Crystal record: La2Pd4CdPb (P-3m1)

The starting structure is that of LaPd2In (P6_3/mmc), with In replaced by equal parts of Cd and Pb in one ordered arrangement.

How was it computed?
The geometry is from PBEsol (VASP, 450 eV cutoff) under symmetry constraints. Values from the machine-learned potential PET-MAD-S 1.6 follow a separate relaxation.

Computing times, on virtual CPUs of a shared server
Method | k-points | One run
PBEsol (VASP) | 9×9×4 | 2.9 min on 2 CPUs
PET-MAD-S 1.6 | n/a | under 1 s on 1 CPU
One run is the wall time to compute the 8-atom cell from scratch, at fixed geometry with those k-points, plus any analysis of its bands, orbitals and charges, which differs between methods.

The density of states is a broadened average over interpolated bands, and can be 20% or more from the value at the Fermi level itself.

Where are the atoms?
data_La2Pd4CdPb
_symmetry_space_group_name_H-M 'P-3m1'
_symmetry_Int_Tables_number 164
_cell_length_a 4.674
_cell_length_b 4.674
_cell_length_c 9.098
_cell_angle_alpha 90
_cell_angle_beta 90
_cell_angle_gamma 120
loop_
_atom_site_label
_atom_site_fract_x
_atom_site_fract_y
_atom_site_fract_z
Pd1 0.6667 0.3333 0.0804
Pd2 0.6667 0.3333 0.4115
Cd1 0 0 0
La1 0.3333 0.6667 0.2473
Pb1 0 0 0.5

What is known of its stability?
At 0 K, PET-MAD-S 1.6 finds no imaginary vibration in a supercell of 32 atoms.

What does the calculation predict?
Formation energy (eV/atom): PBEsol gives −0.675, PET-MAD-S 1.6 gives −0.750
Volume per atom (Å³): PBEsol gives 21.52, PET-MAD-S 1.6 gives 22.15
Bulk modulus (GPa): PET-MAD-S 1.6 gives 81
Density of states at E_F (states/eV per atom): PBEsol gives 0.58

It has no band gap in PBEsol.